Relaxed structures: PdAl

The outermost plane of Al on both faces of a (110) film of PdAl was replaced by Mg, Ca or Ti. The film has 8 atoms in its cell. They relaxed, at the in-plane lattice that an earlier step gave it.

A (110) film of PdAl, about 9 Å thick, relaxed in PBEsol (VASP):
8
Lattice="3.044 0 0 0 4.3049 0 0 0 19.456" pbc="T T F"
Al 0 2.152 6.471
Pd 1.522 0 6.596
Al 0 0 8.602
Pd 1.522 2.152 8.725
Pd 1.522 0 10.731
Al 0 2.152 10.854
Pd 1.522 2.152 12.86
Al 0 0 12.985

A (110) film of PdAl, about 9 Å thick, with Mg for the outermost Al, relaxed in PBEsol (VASP):
8
Lattice="3.044 0 0 0 4.3049 0 0 0 19.5002" pbc="T T F"
Mg 0 2.152 6.231
Pd 1.522 0 6.703
Al 0 0 8.668
Pd 1.522 2.152 8.747
Pd 1.522 0 10.753
Al 0 2.152 10.832
Pd 1.522 2.152 12.797
Mg 0 0 13.27

A (110) film of PdAl, about 9 Å thick, with Ca for the outermost Al, relaxed in PBEsol (VASP):
8
Lattice="3.044 0 0 0 4.3049 0 0 0 19.5002" pbc="T T F"
Ca 0 2.152 5.738
Pd 1.522 0 6.721
Al 0 0 8.717
Pd 1.522 2.152 8.704
Pd 1.522 0 10.797
Al 0 2.152 10.783
Pd 1.522 2.152 12.779
Ca 0 0 13.762

A (110) film of PdAl, about 9 Å thick, with Ti for the outermost Al, relaxed in PBEsol (VASP):
8
Lattice="3.044 0 0 0 4.3049 0 0 0 19.5002" pbc="T T F"
Ti 0 2.152 6.351
Pd 1.522 0 6.649
Pd 1.522 2.152 8.635
Al 0 0 8.693
Al 0 2.152 10.808
Pd 1.522 0 10.865
Pd 1.522 2.152 12.851
Ti 0 0 13.149
